Computed properties of TiFeNiGa (F-43m)

TiFeNiGa was modelled from TiFeNiAl (F-43m) by replacing Al by Ga.

We optimised the atoms and lattice with plane-wave PBEsol in VASP, keeping the symmetry. For comparison we relaxed it with the machine-learned potential PET-OMat-S, r2SCAN (VASP) and mBEEF (VASP).

Computing times, on virtual CPUs of a shared Intel Xeon server
Method | k-points | One run
PBEsol (VASP) | 10×10×10 | 72 s on 1 CPU
r2SCAN (VASP) | 10×10×10 | 3 min on 2 CPUs
mBEEF (VASP) | 10×10×10 | 4.5 min on 2 CPUs
HSE06 (VASP) | 8×8×8 | 19 min on 16 CPUs
RPA@PBEsol (VASP) | n/a | 60 min on 16 CPUs
PET-OMat-S | n/a | under 1 s on 1 CPU
One run is the wall time to compute the 4-atom cell from scratch, at fixed geometry with those k-points, plus any analysis of its bands, orbitals and charges, which differs between methods. HSE06 (VASP) takes its exact exchange from every second k-point along each axis. The RPA's time for a cell covers about twenty starts of its program, on the primitive cell and several k-meshes, which count as one run.

The Fermi velocity is from interpolated bands, which at times puts it 10 to 20% too low. mBEEF is a meta-GGA that was fitted to molecules, solids and adsorption together. The density of states is a broadened average over interpolated bands, and can be 20% or more from the value at the Fermi level itself. Bulk TiFeNiGa was computed with parallel spins. At its relaxed geometry under PBEsol, the lower of two antiparallel starts ends about 20 meV per magnetic atom lower, so the moment, gap and stability given are not the ground state's.

{"space_group": "F-43m (No. 216)", "abc_angstrom": [5.782, 5.782, 5.782], "angles": [90, 90, 90], "sites": [["Ga", "4b", 0, 0, 0.5], ["Ti", "4a", 0, 0, 0], ["Fe", "4c", 0.25, 0.25, 0.25], ["Ni", "4d", 0.25, 0.25, 0.75]]}

Property | PBEsol | PET-OMat-S | r2SCAN | mBEEF
Formation energy (eV/atom) | −0.486 | −0.425 | −0.406 | −0.533
Spin moment per atom (μB) | 0.19 | n/a | 0.26 | 0.25
Volume per atom (Å³) | 12.08 | 12.57 | 12.45 | 12.34
Bulk modulus (GPa) | 188 | 168 | 166 | n/a
Density of states at E_F (states/eV per atom) | 0.70 | n/a | 0.43 | 0.38
Shear modulus (GPa) | 66 | 46 | 86 | n/a
Debye temperature from elasticity (K) | 420 | 355 | 477 | n/a
Highest phonon at Γ (cm⁻¹) | 268 | 261 | 270 | n/a
Mean Fermi velocity (10⁵ m/s) | 2.6 | n/a | 3.6 | 3.7

It has no band gap in PBEsol, and the states at the Fermi level are mainly Fe d and Ni d.

At 0 K, PBEsol finds no imaginary vibration at the zone centre. The RPA's numerical error is about 5 meV per atom in a crystal with a clear gap and 15 in one without (40 in a magnetic metal), or at times three times that, so it doesn't resolve smaller differences. Its formation energies count from magnetic elements whose own energies can be 0.1 to 0.2 eV per atom off. In RPA@PBEsol (VASP), at the PBEsol geometry and so with some strain energy, this crystal's formation energy from the elements is −0.429 eV/atom.